Relaxed structures: TaNb2N3

The amount of O in TaNb2N3 was varied, by putting it in place of one N atom (next to 6 Nb) in cells of 54, 24 and 12 atoms. In each cell the atoms and the lattice relaxed.

TaNb2N3 (P-6m2), relaxed in TPSS (VASP):
{"group": "P-6m2", "cell": {"a": 2.963, "c": 8.72}, "sites": [["N", "1c", "1/3", "2/3", 0], ["N", "2h", "1/3", "2/3", 0.3363], ["Nb", "2g", 0, 0, 0.1669], ["Ta", "1b", 0, 0, 0.5]]}

O substituting for N (next to 6 Nb) in TaNb2N3 (P-6m2), 3.7% O, relaxed in r2SCAN (our DFT code):
{"group": "P-6m2", "cell": {"a": 8.839, "c": 8.649}, "sites": [["N", "1c", "1/3", "2/3", 0], ["N", "1e", "2/3", "1/3", 0], ["N", "2g", 0, 0, 0.3349], ["N", "2h", "1/3", "2/3", 0.3351], ["N", "2i", "2/3", "1/3", 0.335], ["N", "6l", 0.0004, 0.3326, 0], ["N", "12o", 0.0005, 0.3337, 0.3348], ["Nb", "6n", 0.1111, 0.5556, 0.1666], ["Nb", "6n", 0.1121, 0.2242, 0.1684], ["Nb", "6n", 0.4443, 0.2221, 0.1666], ["O", "1a", 0, 0, 0], ["Ta", "3k", 0.1111, 0.2222, 0.5], ["Ta", "3k", 0.1113, 0.5556, 0.5], ["Ta", "3k", 0.4445, 0.2223, 0.5]]}

O substituting for N (next to 6 Nb) in TaNb2N3 (P-6m2), 3.7% O, relaxed in PBEsol (our DFT code):
{"group": "P-6m2", "cell": {"a": 8.791, "c": 8.595}, "sites": [["N", "1c", "1/3", "2/3", 0], ["N", "1e", "2/3", "1/3", 0], ["N", "2g", 0, 0, 0.3344], ["N", "2h", "1/3", "2/3", 0.3344], ["N", "2i", "2/3", "1/3", 0.3346], ["N", "6l", 0.3327, 0.0004, 0], ["N", "12o", 0.3336, 0.0005, 0.3343], ["Nb", "6n", 0.2221, 0.4442, 0.1665], ["Nb", "6n", 0.224, 0.112, 0.1681], ["Nb", "6n", 0.5556, 0.1112, 0.1665], ["O", "1a", 0, 0, 0], ["Ta", "3k", 0.2222, 0.1111, 0.5], ["Ta", "3k", 0.2223, 0.4445, 0.5], ["Ta", "3k", 0.5556, 0.1112, 0.5]]}

O substituting for N (next to 6 Nb) in TaNb2N3 (P-6m2), 8.33% O, relaxed in r2SCAN (our DFT code):
{"group": "P-6m2", "cell": {"a": 5.892, "c": 8.658}, "sites": [["N", "2g", 0, 0, 0.3348], ["N", "3j", 0.5003, 0.0006, 0], ["N", "6n", 0.5005, 0.001, 0.335], ["Nb", "2h", "1/3", "2/3", 0.1665], ["Nb", "6n", 0.3362, 0.1681, 0.1684], ["O", "1a", 0, 0, 0], ["Ta", "1d", "1/3", "2/3", 0.5], ["Ta", "3k", 0.333, 0.1665, 0.5]]}

O substituting for N (next to 6 Nb) in TaNb2N3 (P-6m2), 8.33% O, relaxed in PBEsol (our DFT code):
{"group": "P-6m2", "cell": {"a": 5.861, "c": 8.601}, "sites": [["N", "2g", 0, 0, 0.3343], ["N", "3j", 0.5003, 0.0005, 0], ["N", "6n", 0.5005, 0.001, 0.3345], ["Nb", "2h", "1/3", "2/3", 0.1665], ["Nb", "6n", 0.3361, 0.168, 0.1681], ["O", "1a", 0, 0, 0], ["Ta", "1d", "1/3", "2/3", 0.5], ["Ta", "3k", 0.333, 0.1665, 0.5]]}

O substituting for N (next to 6 Nb) in TaNb2N3 (P-6m2), 16.7% O, relaxed in r2SCAN (our DFT code):
12
Lattice="2.9402 0 0 -1.4701 2.5463 0 0 0 17.4663" pbc="T T T"
O 1.47 0.849 0
Nb 0 1.698 1.537
N 1.47 0.849 2.976
Ta 0 1.698 4.411
N 1.47 0.849 5.828
Nb 0 1.698 7.293
N 1.47 0.849 8.733
Nb 0 1.698 10.173
N 1.47 0.849 11.638
Ta 0 1.698 13.055
N 1.47 0.849 14.49
Nb 0 1.698 15.929

O substituting for N (next to 6 Nb) in TaNb2N3 (P-6m2), 16.7% O, relaxed in PBEsol (our DFT code):
12
Lattice="2.9251 0 0 -1.4625 2.5332 0 0 0 17.3469" pbc="T T T"
O 1.463 0.844 0
Nb 0 1.689 1.521
N 1.463 0.844 2.948
Ta 0 1.689 4.378
N 1.463 0.844 5.792
Nb 0 1.689 7.243
N 1.463 0.844 8.673
Nb 0 1.689 10.103
N 1.463 0.844 11.555
Ta 0 1.689 12.969
N 1.463 0.844 14.399
Nb 0 1.689 15.826

O substituting for N (next to 6 Nb) in TaNb2N3 (P-6m2), 16.7% O, relaxed in PBE (VASP):
12
Lattice="2.9515 0 0 -1.4757 2.556 0 0 0 17.5268" pbc="T T T"
O 1.476 0.852 0
Nb 0 1.704 1.546
N 1.476 0.852 2.983
Ta 0 1.704 4.429
N 1.476 0.852 5.859
Nb 0 1.704 7.322
N 1.476 0.852 8.763
Nb 0 1.704 10.205
N 1.476 0.852 11.668
Ta 0 1.704 13.097
N 1.476 0.852 14.544
Nb 0 1.704 15.981

O substituting for N (next to 6 Nb) in TaNb2N3 (P-6m2), 16.7% O, relaxed in TPSS (VASP):
12
Lattice="2.9561 0 0 -1.478 2.56 0 0 0 17.637" pbc="T T T"
O 1.478 0.853 0
Nb 0 1.707 1.556
N 1.478 0.853 3.025
Ta 0 1.707 4.455
N 1.478 0.853 5.875
Nb 0 1.707 7.362
N 1.478 0.853 8.818
Nb 0 1.707 10.275
N 1.478 0.853 11.762
Ta 0 1.707 13.182
N 1.478 0.853 14.612
Nb 0 1.707 16.081
